Tetragonal AuAlTeSe from first principles

This crystal was derived from AuInSSe (Pm; itself made from SnS by substitution) by replacing S by Te, then replacing In by Al.

PBEsol: plane-wave DFT (VASP), gave the structure
SevenNet-l3i5: machine-learned potential, relaxed for itself
TPSS: meta-GGA DFT (VASP), relaxed for itself

Computing times, on virtual CPUs of a shared Intel Xeon server
Method | k-points | One run
PBEsol (VASP) | 9×9×3 | 58 s on 1 CPU
TPSS (VASP) | 9×9×3 | 4.2 min on 1 CPU
SevenNet-l3i5 | n/a | under 1 s on 1 CPU
One run is the wall time to compute the 8-atom cell from scratch, at fixed geometry with those k-points, plus any analysis of its bands, orbitals and charges, which differs between methods.

A machine-learned potential finds that this structure, once disturbed, distorts and gains at least 58 meV per atom. The density of states is a broadened average over interpolated bands, and can be 20% or more from the value at the Fermi level itself.

data_AuAlTeSe
_symmetry_space_group_name_H-M 'P4mm'
_symmetry_Int_Tables_number 99
_cell_length_a 3.926
_cell_length_b 3.926
_cell_length_c 11.251
_cell_angle_alpha 90
_cell_angle_beta 90
_cell_angle_gamma 90
loop_
_atom_site_label
_atom_site_fract_x
_atom_site_fract_y
_atom_site_fract_z
Te1 0 0 0.3753
Te2 0.5 0.5 0.6444
Se1 0.5 0.5 0.1083
Se2 0 0 0.8627
Al1 0 0 0.6277
Al2 0.5 0.5 0.8897
Au1 0.5 0.5 0.3765
Au2 0 0 0.1153

Formation energy (eV/atom): PBEsol gives −0.231, SevenNet-l3i5 gives −0.205
Volume per atom (Å³): PBEsol gives 21.67, SevenNet-l3i5 gives 23.29, TPSS gives 22.43
Density of states at E_F (states/eV per atom): PBEsol gives 0.24, TPSS gives 0.24

It has no band gap in PBEsol.

At 0 K, SevenNet-l3i5 finds it unstable, with imaginary vibration at the zone centre (down to 79i cm⁻¹).